Relaxed structures: La2Ni8SiGe

In La2Ni8SiGe, every Ge atom was replaced by Al or Pt. Each began in the structure of La2Ni8SiGe, and the atoms and the lattice relaxed within its symmetry.

La2Ni8SiGe (Immm), relaxed in HISS:
{"group": "Immm", "cell": {"a": 5.243, "b": 8.03, "c": 8.094}, "sites": [["Ge", "2b", 0, 0.5, 0.5], ["La", "4g", 0, 0.2506, 0], ["Ni", "8l", 0, 0.2478, 0.3418], ["Ni", "8m", 0.2496, 0, 0.2551], ["Si", "2c", 0, 0, 0.5]]}

La2Ni8AlSi (Immm), relaxed in PBEsol:
{"group": "Immm", "cell": {"a": 5.131, "b": 7.961, "c": 8.281}, "sites": [["Al", "2b", 0, 0.5, 0.5], ["La", "4g", 0, 0.2518, 0], ["Ni", "8l", 0, 0.2485, 0.3356], ["Ni", "8m", 0.2476, 0.5, 0.2431], ["Si", "2c", 0, 0, 0.5]]}

La2Ni8PtSi (Immm), relaxed in PBEsol:
{"group": "Immm", "cell": {"a": 5.003, "b": 8.02, "c": 8.48}, "sites": [["La", "4g", 0, 0.2401, 0], ["Ni", "8l", 0, 0.2463, 0.329], ["Ni", "8m", 0.2433, 0.5, 0.2345], ["Pt", "2b", 0, 0.5, 0.5], ["Si", "2c", 0, 0, 0.5]]}

La2Ni8PtSi (Immm), relaxed in HSE06:
{"group": "Immm", "cell": {"a": 5.077, "b": 8.134, "c": 8.405}, "sites": [["La", "4g", 0, 0.2394, 0], ["Ni", "8l", 0, 0.244, 0.3354], ["Ni", "8m", 0.2427, 0.5, 0.2319], ["Pt", "2b", 0, 0.5, 0.5], ["Si", "2c", 0, 0, 0.5]]}

La2Ni8PtSi (Immm), relaxed in HISS:
{"group": "Immm", "cell": {"a": 5.076, "b": 8.145, "c": 8.336}, "sites": [["La", "4g", 0, 0.2386, 0], ["Ni", "8l", 0, 0.2433, 0.3371], ["Ni", "8m", 0.2426, 0.5, 0.2306], ["Pt", "2b", 0, 0.5, 0.5], ["Si", "2c", 0, 0, 0.5]]}
